Relaxed structures from a DFT study of Ni on Y's site in Y2O3 (Ia-3)

They can include metastable forms and reference structures, such as a clean host or a free molecule. Learned potentials proposed many of the starting structures, and made any amorphous part.

A periodic cell (NiO48Y31, charge +2, atomic moments summing to 0.9 μB), relaxed in r2SCAN:
80
Lattice="0 0 -10.6087 0 10.6087 0 10.6087 0 0" pbc="T T T"
Y 5.319 0.028 -10.604
Y 0.041 0.071 -10.586
Y 2.601 3.009 -10.605
Y 10.593 5.336 -10.607
Y 7.967 7.64 -10.599
Y 2.676 8.355 -10.565
O 6.779 3.937 -9.556
O 9.215 9.253 -9.558
O 1.494 6.739 -9.546
O 3.562 1.256 -9.372
O 9.551 1.51 -9.233
O 1.025 3.85 -9.246
O 6.291 6.86 -9.24
O 6.665 1.063 -9.12
O 3.914 4.219 -9.12
O 9.219 6.381 -9.09
O 4.194 9.359 -9.065
O 1.605 9.706 -8.951
Y 5.287 2.641 -8.295
Y 0.028 7.965 -8.267
Ni 3.032 0.002 -7.959
Y 8.312 0 -7.959
Y 2.308 5.304 -7.959
Y 7.607 5.304 -7.959
Y 0.029 2.644 -7.652
Y 5.288 7.968 -7.621
O 1.605 0.904 -6.963
O 4.194 1.25 -6.853
O 9.22 4.226 -6.826
O 3.914 6.388 -6.798
O 6.665 9.546 -6.798
O 6.292 3.749 -6.677
O 1.024 6.759 -6.673
O 9.552 9.1 -6.684
O 3.559 9.351 -6.548
O 9.215 1.355 -6.359
O 1.495 3.871 -6.372
O 6.78 6.672 -6.362
Y 2.676 2.254 -5.353
Y 7.967 2.968 -5.318
Y 5.295 5.306 -5.302
Y 10.593 5.272 -5.311
Y 2.601 7.6 -5.315
Y 7.96 8.277 -5.306
Y 0.043 10.539 -5.334
Y 5.317 10.581 -5.315
O 6.779 1.348 -4.301
O 3.807 3.903 -4.287
O 9.128 6.676 -4.253
O 1.517 9.209 -4.223
O 1.067 1.482 -4
O 3.939 1.026 -3.862
O 9.55 3.796 -3.939
O 4.24 6.816 -3.937
O 6.343 9.111 -3.928
O 6.681 4.246 -3.829
O 1.378 6.343 -3.822
O 9.258 9.57 -3.829
Y 5.299 2.656 -3.012
Y 10.607 7.953 -2.964
Y 2.332 0 -2.655
Y 7.622 0 -2.655
Y 3.006 5.304 -2.655
Y 8.283 5.305 -2.655
Y 10.607 2.657 -2.346
Y 5.299 7.954 -2.297
O 9.258 1.04 -1.481
O 1.378 4.265 -1.486
O 6.681 6.363 -1.48
O 6.342 1.499 -1.381
O 4.241 3.794 -1.373
O 9.551 6.813 -1.37
O 3.939 9.584 -1.446
O 1.066 9.127 -1.308
O 1.517 1.399 -1.085
O 9.127 3.934 -1.056
O 3.806 6.707 -1.022
O 6.78 9.261 -1.009
Y 7.96 2.332 -0.003
Y 5.295 5.303 -0.007

A periodic cell (NiO48Y31, charge +2, atomic moments summing to 2.8 μB), relaxed in r2SCAN:
80
Lattice="0 0 -10.6087 0 10.6087 0 10.6087 0 0" pbc="T T T"
Y 5.318 0.013 -10.585
Y 0.031 0.062 -10.595
Y 2.613 3.019 -10.605
Y 7.972 7.636 -10.601
Y 2.675 8.348 -10.568
O 6.783 3.935 -9.56
O 9.208 9.249 -9.562
O 1.492 6.74 -9.548
O 3.625 1.288 -9.421
O 9.557 1.511 -9.235
O 1.026 3.848 -9.243
O 6.307 6.845 -9.24
O 6.676 1.054 -9.112
O 3.918 4.224 -9.107
O 9.223 6.377 -9.094
O 4.178 9.281 -9.099
O 1.557 9.722 -8.946
Y 5.296 2.634 -8.289
Y 0.017 7.957 -8.269
Ni 2.912 0.015 -7.959
Y 8.32 -0.001 -7.958
Y 2.295 5.304 -7.961
Y 7.612 5.303 -7.96
Y 0.016 2.653 -7.649
Y 5.303 7.968 -7.632
O 1.55 0.898 -6.967
O 4.171 1.326 -6.815
O 9.222 4.233 -6.821
O 3.917 6.385 -6.81
O 6.674 9.551 -6.806
O 6.306 3.76 -6.678
O 1.027 6.761 -6.675
O 9.558 9.098 -6.681
O 3.617 9.318 -6.513
O 9.204 1.361 -6.354
O 1.491 3.873 -6.372
O 6.784 6.671 -6.359
Y 2.672 2.265 -5.349
Y 7.971 2.973 -5.315
Y 5.299 5.306 -5.3
Y 10.6 5.277 -5.304
Y 2.613 7.586 -5.312
Y 7.96 8.278 -5.305
Y 0.029 10.549 -5.321
Y 5.318 10.598 -5.335
O 6.786 1.354 -4.301
O 3.802 3.902 -4.285
O 9.127 6.676 -4.254
O 1.527 9.214 -4.243
O 1.057 1.48 -3.989
O 3.94 1.024 -3.858
O 9.554 3.798 -3.933
O 4.251 6.81 -3.936
O 6.34 9.118 -3.934
O 6.681 4.251 -3.828
O 1.379 6.339 -3.821
O 9.258 9.569 -3.823
Y 5.3 2.649 -3.009
Y 0.008 7.946 -2.97
Y 2.334 0 -2.653
Y 3.001 5.305 -2.652
Y 8.29 5.303 -2.652
Y 7.62 10.607 -2.655
Y 0.005 2.661 -2.336
Y 5.302 7.96 -2.301
O 9.257 1.038 -1.484
O 1.38 4.27 -1.489
O 6.681 6.358 -1.48
O 3.942 9.583 -1.453
O 6.339 1.489 -1.377
O 4.25 3.798 -1.374
O 9.554 6.815 -1.374
O 1.059 9.131 -1.319
O 1.524 1.396 -1.07
O 9.127 3.933 -1.051
O 3.804 6.708 -1.022
O 6.788 9.255 -1.009
Y 7.959 2.329 -0.004
Y 5.299 5.299 -0.01
Y 10.601 5.332 -0.007

A periodic cell (NiO48Y31, charge +2, atomic moments summing to 4.6 μB), relaxed in r2SCAN:
80
Lattice="0 0 -10.6087 0 10.6087 0 10.6087 0 0" pbc="T T T"
Y 0.021 0.037 -10.59
Y 2.604 3.025 -10.604
Y 10.596 5.321 -10.607
Y 7.98 7.631 -10.608
O 6.807 3.942 -9.56
O 1.488 6.7 -9.562
O 9.175 9.245 -9.564
O 4.323 9.013 -9.256
O 3.563 1.16 -9.21
O 9.551 1.502 -9.231
O 1.033 3.833 -9.237
O 6.334 6.821 -9.234
O 6.649 1.055 -9.116
O 3.924 4.186 -9.114
O 9.231 6.374 -9.108
O 1.503 9.632 -9.018
Y 5.347 2.686 -8.258
Y 0.025 7.967 -8.276
Y 2.308 5.299 -7.959
Y 7.646 5.306 -7.956
Y 8.306 10.604 -7.959
Ni 2.763 0.06 -7.933
Y 0.008 2.652 -7.634
Y 5.348 7.905 -7.607
O 1.467 0.98 -6.887
O 9.231 4.243 -6.809
O 3.929 6.374 -6.794
O 3.593 9.387 -6.755
O 6.661 9.551 -6.802
O 4.257 1.539 -6.697
O 6.351 3.798 -6.675
O 1.04 6.77 -6.685
O 9.558 9.111 -6.682
O 9.164 1.367 -6.351
O 1.488 3.902 -6.362
O 6.807 6.666 -6.346
Y 5.322 0.027 -5.349
Y 2.645 2.312 -5.309
Y 7.982 2.984 -5.3
Y 5.31 5.306 -5.282
Y 10.601 5.29 -5.309
Y 2.614 7.599 -5.333
Y 7.962 8.291 -5.298
Y 0.015 10.579 -5.316
O 6.779 1.362 -4.3
O 3.809 3.922 -4.26
O 9.125 6.683 -4.258
O 1.543 9.232 -4.282
O 3.936 1.02 -3.853
O 1.048 1.484 -3.946
O 9.57 3.805 -3.923
O 4.253 6.829 -3.949
O 6.324 9.134 -3.943
O 6.684 4.248 -3.811
O 1.391 6.354 -3.841
O 9.247 9.569 -3.82
Y 5.296 2.65 -3.002
Y 0.003 7.951 -2.99
Y 2.327 -0.001 -2.661
Y 7.622 0.005 -2.666
Y 2.993 5.309 -2.658
Y 8.294 5.307 -2.652
Y 0.001 2.657 -2.322
Y 5.296 7.964 -2.311
O 9.248 1.043 -1.489
O 1.389 4.259 -1.478
O 6.679 6.365 -1.49
O 6.329 1.481 -1.373
O 4.251 3.787 -1.362
O 9.566 6.81 -1.381
O 1.043 9.126 -1.359
O 3.933 9.591 -1.441
O 1.55 1.378 -1.029
O 9.123 3.929 -1.046
O 3.809 6.69 -1.043
O 6.788 9.256 -1.019
Y 7.964 2.323 -0.008
Y 5.309 5.296 -0.015
Y 2.623 8.294 -0.011
Y 5.354 10.602 -0.005

A periodic cell (NiO48Y31, charge +3), relaxed in HSE06:
80
Lattice="0 0 -10.6087 0 10.6087 0 10.6087 0 0" pbc="T T T"
Ni 10.407 0.202 -10.598
Y 7.94 2.293 -10.595
Y 2.628 3.001 -10.557
Y 2.867 8.174 -10.585
O 9.222 9.476 -9.761
O 1.162 9.737 -9.8
O 3.836 1.392 -9.568
O 6.819 3.926 -9.561
O 1.504 6.756 -9.555
O 9.72 1.399 -9.382
O 6.345 6.825 -9.258
O 1.037 3.872 -9.224
O 4.2 9.127 -9.189
O 6.71 1.06 -9.123
O 3.918 4.265 -9.133
O 9.226 6.459 -9.137
Y 10.586 7.941 -8.366
Y 5.33 2.688 -8.306
Y 8.325 0.004 -7.978
Y 7.619 5.326 -7.961
Y 3.113 0.092 -7.897
Y 2.314 5.326 -7.945
Y 0.056 2.649 -7.636
Y 5.307 7.941 -7.591
O 1.4 0.959 -6.831
O 9.252 4.24 -6.849
O 3.91 6.367 -6.773
O 9.593 9.128 -6.755
O 6.7 9.571 -6.814
O 4.272 1.487 -6.68
O 6.364 3.83 -6.7
O 1.026 6.83 -6.708
O 9.163 1.371 -6.415
O 1.497 3.883 -6.373
O 6.793 6.691 -6.361
O 3.799 9.25 -6.321
Y 7.953 8.31 -5.354
Y 2.659 2.303 -5.276
Y 7.962 2.98 -5.338
Y 0.005 5.263 -5.34
Y 5.307 5.294 -5.31
Y 2.654 7.612 -5.272
Y 0.007 10.606 -5.294
Y 5.33 10.598 -5.282
O 3.826 3.892 -4.269
O 9.127 6.675 -4.294
O 6.825 1.353 -4.249
O 1.491 9.218 -4.006
O 1.052 1.488 -3.878
O 9.557 3.784 -3.937
O 4.242 6.767 -3.925
O 6.372 9.11 -3.93
O 3.906 1.026 -3.762
O 6.693 4.245 -3.827
O 1.359 6.316 -3.828
O 9.235 9.547 -3.843
Y 10.509 7.845 -3.09
Y 5.332 2.648 -2.997
Y 2.996 5.242 -2.678
Y 8.293 5.271 -2.679
Y 2.308 0.083 -2.596
Y 7.616 10.549 -2.649
Y 10.569 2.65 -2.264
Y 5.311 7.929 -2.349
O 1.366 4.201 -1.488
O 6.717 6.363 -1.504
O 3.852 9.521 -1.471
O 6.407 1.477 -1.383
O 4.245 3.764 -1.375
O 9.596 6.808 -1.399
O 9.282 0.865 -1.286
O 9.105 3.903 -1.052
O 3.85 6.631 -1.073
O 6.736 9.224 -1.06
O 1.176 1.306 -0.827
O 0.895 9.351 -0.578
Y 7.943 7.652 -0.064
Y 5.316 0.023 -0.008
Y 0 5.304 -0.016
Y 5.342 5.268 -0.021

A periodic cell (NiO48Y31, charge +2, net moment 3 μB), relaxed in HSE06:
80
Lattice="0 0 -10.6087 0 10.6087 0 10.6087 0 0" pbc="T T T"
Y 7.99 2.285 -10.603
Y 2.65 3.025 -10.544
O 9.496 9.391 -9.825
O 3.807 1.379 -9.596
O 6.816 3.915 -9.575
O 1.495 6.682 -9.556
O 9.747 1.307 -9.396
O 6.357 6.818 -9.253
O 1.045 3.842 -9.22
O 4.184 9.13 -9.23
O 6.74 1.034 -9.133
O 3.917 4.239 -9.126
O 9.216 6.424 -9.138
O 1.346 9.544 -9.061
Y 5.337 2.652 -8.315
Y 0.039 7.88 -8.269
Y 8.372 0.002 -7.982
Y 7.608 5.319 -7.964
Y 3.015 0.046 -7.918
Y 2.324 5.304 -7.934
Y 0.049 2.641 -7.636
Y 5.289 7.959 -7.618
O 1.389 1.042 -6.76
O 9.244 4.252 -6.835
O 3.92 6.36 -6.78
O 6.7 9.573 -6.834
O 4.261 1.495 -6.695
O 6.348 3.822 -6.707
O 1.06 6.792 -6.666
O 9.56 9.115 -6.747
O 9.126 1.373 -6.434
O 1.486 3.907 -6.353
O 6.786 6.689 -6.365
O 3.803 9.24 -6.34
Y 5.304 0 -5.308
Y 2.661 2.307 -5.275
Y 7.942 2.995 -5.345
Y -0.001 5.304 -5.306
Y 5.304 5.305 -5.306
Y 2.663 7.612 -5.27
Y 7.945 8.301 -5.337
Y -0.001 10.608 -5.307
O 6.804 1.368 -4.273
O 3.821 3.919 -4.25
O 9.121 6.7 -4.261
O 1.482 9.234 -4.178
O 1.045 1.492 -3.867
O 9.546 3.816 -3.947
O 4.257 6.787 -3.906
O 6.344 9.114 -3.919
O 9.217 9.567 -3.854
O 3.906 1.034 -3.781
O 6.686 4.247 -3.833
O 1.363 6.357 -3.778
Y 5.316 2.648 -2.996
Y 10.556 7.968 -2.978
Y 2.998 5.288 -2.651
Y 8.282 5.306 -2.68
Y 7.591 10.561 -2.695
Y 2.234 -0.001 -2.631
Y 10.569 2.729 -2.344
Y 5.271 7.955 -2.299
O 9.26 1.065 -1.554
O 1.39 4.185 -1.475
O 6.689 6.367 -1.487
O 3.866 9.573 -1.481
O 6.424 1.48 -1.384
O 4.251 3.79 -1.36
O 9.562 6.766 -1.394
O 0.861 9.3 -1.218
O 9.111 3.926 -1.058
O 3.789 6.693 -1.04
O 6.798 9.229 -1.017
O 1.11 1.217 -0.789
Y 7.956 7.583 -0.072
Y 5.303 0 -0.003
Y 5.302 5.304 -0.002
Y 10.607 5.304 -0.002
Y 2.617 8.323 -0.009
Ni 0 10.608 -0.002

A periodic cell (NiO48Y31, charge +1), relaxed in HSE06:
80
Lattice="0 0 -10.6087 0 10.6087 0 10.6087 0 0" pbc="T T T"
Y 8.01 2.226 -10.582
Y 2.634 2.979 -10.558
O 9.316 9.357 -9.801
O 3.856 1.392 -9.568
O 6.827 3.91 -9.571
O 1.486 6.743 -9.582
O 9.799 1.291 -9.361
O 6.361 6.822 -9.251
O 1.249 9.8 -9.32
O 1.042 3.857 -9.219
O 4.175 9.135 -9.236
O 6.742 1.029 -9.124
O 3.917 4.253 -9.117
O 9.232 6.434 -9.136
Y 0.029 8.01 -8.385
Y 5.337 2.662 -8.305
Y 2.978 0.053 -7.975
Y 7.622 5.323 -7.968
Y 8.381 10.581 -8.013
Y 2.304 5.339 -7.949
Y 0.053 2.636 -7.632
Y 5.282 7.964 -7.626
O 1.392 1.043 -6.754
O 9.248 4.247 -6.824
O 3.917 6.363 -6.785
O 6.697 9.567 -6.832
O 4.252 1.494 -6.693
O 6.362 3.826 -6.693
O 1.039 6.827 -6.7
O 9.577 9.12 -6.747
O 9.133 1.375 -6.435
O 1.494 3.918 -6.358
O 6.782 6.691 -6.367
O 3.787 9.249 -6.363
Y 5.304 0 -5.307
Y 2.661 2.305 -5.271
Y 7.963 2.986 -5.328
Y -0.001 5.302 -5.306
Y 5.304 5.305 -5.307
Y 2.642 7.623 -5.288
Y 7.945 8.303 -5.34
Y 0 10.607 -5.308
O 9.114 6.69 -4.257
O 6.821 1.359 -4.249
O 3.825 3.918 -4.247
O 1.474 9.233 -4.178
O 1.027 1.487 -3.867
O 9.566 3.779 -3.912
O 4.243 6.783 -3.92
O 6.353 9.114 -3.921
O 9.215 9.567 -3.861
O 3.909 1.039 -3.783
O 6.689 4.244 -3.827
O 1.358 6.362 -3.79
Y 5.321 2.642 -2.988
Y 10.552 7.974 -2.981
Y 8.303 5.271 -2.665
Y 2.225 0.028 -2.601
Y 2.983 5.284 -2.647
Y 7.627 10.552 -2.637
Y 5.27 7.947 -2.308
Y 10.581 2.599 -2.229
O 1.374 4.176 -1.476
O 6.689 6.354 -1.497
O 3.862 9.578 -1.49
O 6.433 1.475 -1.378
O 4.247 3.789 -1.362
O 9.566 6.75 -1.395
O 9.356 0.81 -1.295
O 0.809 9.316 -1.254
O 9.119 3.864 -1.033
O 3.779 6.698 -1.045
O 6.749 9.215 -1.044
O 1.29 1.25 -0.811
Y 7.972 7.629 -0.058
Y 5.303 0 -0.004
Ni 10.607 -0.001 -0.003
Y 5.303 5.306 -0.001
Y 10.607 5.303 -0.002
Y 2.597 8.381 -0.029

A periodic cell (NiO48Y31, net moment 1 μB), relaxed in HSE06:
80
Lattice="0 0 -10.6087 0 10.6087 0 10.6087 0 0" pbc="T T T"
Ni 10.602 0.006 -10.604
Y 8 2.257 -10.551
Y 2.624 2.976 -10.567
O 9.275 9.362 -9.751
O 3.834 1.392 -9.57
O 6.803 3.928 -9.56
O 1.486 6.729 -9.579
O 6.361 6.827 -9.25
O 1.275 9.76 -9.305
O 9.589 1.507 -9.203
O 1.043 3.852 -9.216
O 4.198 9.135 -9.236
O 6.686 1.031 -9.112
O 3.912 4.257 -9.119
O 9.232 6.422 -9.133
Y 0.023 8.029 -8.389
Y 5.316 2.66 -8.303
Y 2.972 0.04 -7.988
Y 8.369 0.033 -8
Y 2.297 5.332 -7.953
Y 7.614 5.325 -7.964
Y 0.003 2.647 -7.616
Y 5.289 7.976 -7.626
O 1.383 1.046 -6.77
O 9.23 4.269 -6.803
O 3.925 6.357 -6.798
O 6.693 9.572 -6.819
O 4.246 1.496 -6.69
O 6.353 3.823 -6.687
O 1.036 6.829 -6.708
O 9.571 9.133 -6.747
O 6.783 6.694 -6.364
O 3.793 9.243 -6.369
O 9.123 1.38 -6.347
O 1.504 3.934 -6.342
Y -0.001 -0.001 -5.308
Y 5.303 0 -5.307
Y 2.65 2.297 -5.276
Y 7.959 2.995 -5.307
Y -0.001 5.303 -5.307
Y 5.304 5.305 -5.306
Y 2.646 7.613 -5.308
Y 7.955 8.31 -5.335
O 3.823 3.915 -4.251
O 9.103 6.672 -4.275
O 1.483 9.229 -4.27
O 6.814 1.365 -4.244
O 1.034 1.474 -3.866
O 9.569 3.777 -3.905
O 4.253 6.786 -3.926
O 6.359 9.114 -3.924
O 3.913 1.034 -3.795
O 6.681 4.249 -3.814
O 1.376 6.338 -3.812
O 9.224 9.563 -3.844
Y 5.315 2.632 -2.989
Y 10.603 7.96 -2.998
Y 2.993 5.283 -2.65
Y 8.309 5.278 -2.662
Y 2.237 10.574 -2.611
Y 7.634 10.566 -2.625
Y 5.292 7.948 -2.311
Y 10.585 2.58 -2.224
O 1.374 4.187 -1.481
O 6.694 6.35 -1.494
O 3.922 9.579 -1.501
O 6.41 1.475 -1.378
O 4.246 3.782 -1.364
O 9.563 6.755 -1.398
O 1.029 9.089 -1.419
O 9.328 0.852 -1.307
O 3.803 6.682 -1.054
O 9.12 3.879 -1.035
O 6.771 9.217 -1.042
O 1.327 1.246 -0.858
Y 2.606 8.35 -0.062
Y 5.303 0.001 -0.003
Y 5.302 5.305 -0.002
Y 10.608 5.304 -0.003
Y 7.983 7.633 -0.049

A periodic cell (NiO48Y31, charge -1, net moment 2 μB), relaxed in HSE06:
80
Lattice="0 0 -10.6087 0 10.6087 0 10.6087 0 0" pbc="T T T"
Ni 0.002 0.02 -10.594
Y 8.013 2.25 -10.597
Y 2.624 2.973 -10.596
O 3.835 1.388 -9.564
O 6.805 3.918 -9.566
O 1.487 6.702 -9.576
O 9.145 9.247 -9.616
O 9.606 1.472 -9.235
O 1.045 3.838 -9.224
O 6.354 6.803 -9.238
O 4.245 9.129 -9.229
O 1.36 9.623 -9.161
O 6.696 1.035 -9.122
O 3.927 4.264 -9.114
O 9.227 6.36 -9.132
Y 0.007 8.017 -8.367
Y 5.314 2.651 -8.31
Y 2.971 0.015 -7.986
Y 2.297 5.316 -7.961
Y 7.615 5.309 -7.969
Y 8.357 10.6 -8.016
Y 0.011 2.63 -7.633
Y 5.302 7.968 -7.62
O 1.385 1.047 -6.774
O 9.232 4.254 -6.805
O 3.923 6.355 -6.797
O 6.69 9.566 -6.809
O 4.261 1.498 -6.68
O 6.353 3.817 -6.687
O 1.042 6.809 -6.697
O 9.575 9.123 -6.703
O 9.128 1.381 -6.358
O 6.79 6.685 -6.357
O 3.804 9.234 -6.361
O 1.498 3.93 -6.346
Y 5.303 -0.001 -5.305
Y 10.607 0 -5.305
Y 2.648 2.299 -5.292
Y 7.964 2.99 -5.31
Y -0.001 5.304 -5.308
Y 5.302 5.304 -5.308
Y 2.641 7.615 -5.305
Y 7.957 8.31 -5.322
O 6.802 1.374 -4.255
O 3.816 3.922 -4.257
O 9.107 6.677 -4.269
O 1.479 9.228 -4.263
O 1.033 1.486 -3.906
O 9.562 3.799 -3.919
O 4.253 6.79 -3.927
O 6.345 9.108 -3.932
O 3.915 1.042 -3.803
O 6.683 4.255 -3.82
O 1.374 6.351 -3.811
O 9.221 9.559 -3.838
Y 5.307 2.64 -2.994
Y 10.602 7.976 -2.981
Y 8.309 5.291 -2.652
Y 2.245 0.001 -2.596
Y 2.99 5.298 -2.646
Y 7.635 10.597 -2.63
Y 5.291 7.958 -2.302
Y 10.595 2.593 -2.248
O 9.24 0.994 -1.457
O 1.379 4.246 -1.482
O 6.679 6.345 -1.502
O 3.915 9.578 -1.49
O 6.358 1.479 -1.381
O 4.25 3.801 -1.376
O 9.559 6.773 -1.391
O 1.019 9.12 -1.39
O 6.773 9.222 -1.051
O 1.451 1.356 -0.987
O 9.12 3.909 -1.034
O 3.802 6.688 -1.047
Y 5.304 5.303 -0.004
Y 10.607 5.306 -0.004
Y 7.98 7.636 -0.014
Y 2.594 8.357 -0.022
Y 5.304 10.607 -0.001

A periodic cell (NiO48Y31, charge -2, net moment 1 μB), relaxed in HSE06:
80
Lattice="0 0 -10.6087 0 10.6087 0 10.6087 0 0" pbc="T T T"
Y 7.945 7.6 -10.607
Ni 0.316 0.351 -9.696
O 3.843 1.389 -9.566
O 6.795 3.908 -9.585
O 1.479 6.695 -9.563
O 8.878 9.063 -9.359
O 9.531 1.542 -9.226
O 1.042 3.838 -9.229
O 6.321 6.764 -9.236
O 4.27 9.131 -9.219
O 6.69 1.048 -9.133
O 3.932 4.269 -9.119
O 9.223 6.284 -9.134
O 1.395 9.535 -9.074
Y 5.312 2.65 -8.329
Y 10.543 7.981 -8.341
Y 2.998 0.024 -7.976
Y 2.292 5.311 -7.976
Y 7.602 5.285 -7.98
Y 8.294 10.59 -7.979
Y 0.025 2.634 -7.618
Y 5.313 7.961 -7.621
O 1.399 1.042 -6.762
O 9.222 4.247 -6.808
O 3.923 6.349 -6.809
O 6.673 9.565 -6.788
O 4.267 1.493 -6.691
O 6.351 3.806 -6.688
O 1.027 6.789 -6.71
O 9.571 9.111 -6.65
O 1.494 3.925 -6.357
O 6.792 6.674 -6.36
O 3.81 9.222 -6.369
O 9.127 1.392 -6.35
Y 2.642 2.289 -5.299
Y 7.969 2.992 -5.295
Y 5.298 5.3 -5.314
Y 10.597 5.303 -5.323
Y 2.631 7.606 -5.33
Y 7.956 8.303 -5.31
Y 5.287 10.595 -5.308
Y 10.597 10.607 -5.302
O 6.765 1.378 -4.292
O 3.806 3.927 -4.266
O 9.096 6.663 -4.287
O 1.467 9.221 -4.343
O 1.03 1.482 -3.956
O 9.572 3.828 -3.94
O 1.38 6.326 -3.857
O 4.256 6.798 -3.941
O 6.328 9.097 -3.949
O 3.913 1.032 -3.835
O 6.676 4.253 -3.822
O 9.213 9.545 -3.818
Y 5.281 2.636 -3.009
Y 0.017 7.953 -3.009
Y 7.61 0.015 -2.664
Y 2.994 5.322 -2.652
Y 8.313 5.293 -2.655
Y 2.272 10.575 -2.612
Y 0.016 2.612 -2.299
Y 5.3 7.961 -2.307
O 9.073 1.252 -1.721
O 1.391 4.317 -1.482
O 6.665 6.328 -1.522
O 1.253 8.899 -1.547
O 3.968 9.58 -1.49
O 6.28 1.477 -1.39
O 4.254 3.821 -1.397
O 9.545 6.797 -1.399
O 1.625 1.472 -1.189
O 6.797 9.216 -1.067
O 9.124 3.962 -1.029
O 3.827 6.681 -1.045
Y 7.995 2.267 -0.07
Y 2.629 2.976 -0.016
Y 0.002 5.314 -0.02
Y 5.304 5.287 -0.019
Y 2.622 8.31 -0.026
Y 5.312 10.597 -0.004

A periodic cell (NiO48Y31, charge -3), relaxed in HSE06:
80
Lattice="0 0 -10.6087 0 10.6087 0 10.6087 0 0" pbc="T T T"
O 3.863 1.398 -9.569
O 6.788 3.916 -9.596
O 1.476 6.695 -9.576
O 8.837 9.045 -9.36
Ni 0.233 0.313 -9.295
O 9.476 1.603 -9.249
O 1.05 3.859 -9.227
O 6.316 6.761 -9.238
O 4.279 9.14 -9.226
O 6.682 1.045 -9.14
O 3.934 4.269 -9.112
O 9.215 6.283 -9.141
O 1.416 9.493 -9.065
Y 5.324 2.645 -8.33
Y 10.534 8.013 -8.34
Y 8.326 0.002 -8
Y 2.947 0.053 -7.998
Y 2.287 5.319 -7.986
Y 7.614 5.274 -7.985
Y 0.065 2.565 -7.651
Y 5.307 7.975 -7.633
O 9.224 4.244 -6.81
O 3.927 6.348 -6.81
O 6.672 9.564 -6.789
O 1.457 1.042 -6.656
O 4.275 1.514 -6.695
O 6.352 3.81 -6.689
O 1.028 6.79 -6.718
O 9.553 9.071 -6.621
O 1.514 3.926 -6.362
O 6.787 6.67 -6.368
O 3.808 9.225 -6.373
O 9.138 1.382 -6.326
Y 2.642 2.292 -5.275
Y 7.983 2.987 -5.31
Y 5.302 5.3 -5.316
Y 10.603 5.29 -5.347
Y 2.63 7.608 -5.344
Y 7.947 8.295 -5.314
Y 5.284 10.604 -5.333
Y 10.606 10.595 -5.309
O 1.466 9.204 -4.353
O 6.762 1.381 -4.301
O 3.817 3.938 -4.254
O 9.096 6.651 -4.296
O 1.011 1.474 -3.956
O 6.314 9.102 -3.955
O 9.579 3.83 -3.946
O 1.383 6.316 -3.869
O 4.254 6.8 -3.944
O 3.921 1.027 -3.843
O 6.683 4.246 -3.825
O 9.204 9.533 -3.814
Y 5.278 2.632 -3.006
Y 0.015 7.947 -3.021
Y 7.605 0.015 -2.673
Y 8.316 5.291 -2.663
Y 2.99 5.321 -2.643
Y 2.279 10.572 -2.628
Y 0.032 2.605 -2.298
Y 5.295 7.964 -2.312
O 9.055 1.276 -1.765
O 1.267 8.877 -1.575
O 1.385 4.339 -1.478
O 6.658 6.322 -1.53
O 3.973 9.578 -1.496
O 6.273 1.471 -1.399
O 4.261 3.828 -1.393
O 9.541 6.798 -1.409
O 1.721 1.531 -1.299
O 6.795 9.21 -1.078
O 9.12 3.976 -1.041
O 3.825 6.688 -1.045
Y 8.003 2.276 -0.075
Y 2.613 2.956 -0.009
Y 5.29 5.29 -0.014
Y 10.607 5.315 -0.01
Y 7.939 7.593 -0.005
Y 2.606 8.33 -0.017
Y 5.315 10.6 -0.004

A periodic cell (NiO48Y31, charge +3, net moment 2 μB), relaxed in HSE06:
80
Lattice="0 0 -10.6087 0 10.6087 0 10.6087 0 0" pbc="T T T"
Y 5.3 0.013 -10.589
Y 10.583 5.306 -10.592
Y 2.633 2.955 -10.53
O 9.323 9.52 -9.765
O 3.862 1.392 -9.556
O 6.821 3.912 -9.584
O 1.494 6.731 -9.586
O 9.85 1.112 -9.425
O 1.292 9.787 -9.383
O 6.345 6.81 -9.253
O 0.99 3.807 -9.212
O 4.181 9.12 -9.24
O 6.756 1.052 -9.11
O 3.9 4.258 -9.121
O 9.231 6.496 -9.127
Y 0.038 8.034 -8.371
Y 5.328 2.66 -8.305
Y 2.986 0.061 -7.973
Y 2.298 5.328 -7.956
Y 7.63 5.33 -7.977
Y 8.27 10.574 -7.882
Y 0.078 2.666 -7.553
Y 5.265 7.947 -7.619
O 9.25 4.259 -6.812
O 3.892 6.358 -6.759
O 6.673 9.542 -6.796
O 1.391 1.039 -6.747
O 4.261 1.493 -6.686
O 6.368 3.818 -6.702
O 1.014 6.84 -6.725
O 9.554 9.118 -6.735
O 9.12 1.386 -6.445
O 6.766 6.663 -6.362
O 3.768 9.248 -6.374
O 1.484 3.918 -6.35
Y 5.325 5.224 -5.373
Y 2.559 7.665 -5.363
Y 10.601 0.002 -5.293
Y 2.671 2.307 -5.276
Y 7.962 2.989 -5.311
Y 10.599 5.305 -5.301
Y 7.94 8.262 -5.316
Y 5.281 10.603 -5.289
O 6.824 1.347 -4.249
O 3.815 3.965 -4.233
O 9.138 6.681 -4.239
O 1.457 9.243 -4.196
O 4.308 6.944 -3.977
O 1.044 1.493 -3.876
O 9.566 3.786 -3.911
O 6.329 9.075 -3.908
O 9.205 9.546 -3.859
O 3.917 1.059 -3.786
O 6.683 4.253 -3.832
O 1.431 6.373 -3.806
Y 5.329 2.644 -2.985
Y 10.557 7.972 -2.982
Y 8.302 5.275 -2.655
Y 2.26 0.027 -2.636
Y 2.905 5.183 -2.586
Y 7.644 10.559 -2.647
Y 10.569 2.593 -2.255
Y 5.325 8.011 -2.221
O 1.36 4.161 -1.456
O 6.703 6.369 -1.466
O 3.885 9.594 -1.47
O 6.44 1.486 -1.378
O 9.568 6.763 -1.379
O 9.39 0.823 -1.343
O 4.224 3.756 -1.347
O 0.828 9.323 -1.285
O 3.774 6.685 -1.17
O 9.116 3.858 -1.025
O 6.777 9.239 -1.017
O 1.316 1.228 -0.838
Y 7.949 7.616 -0.054
Ni 0.093 10.598 -0.097
Y 7.967 2.232 -0.008
Y 5.31 5.279 -0.006
Y 2.61 8.372 -0.041
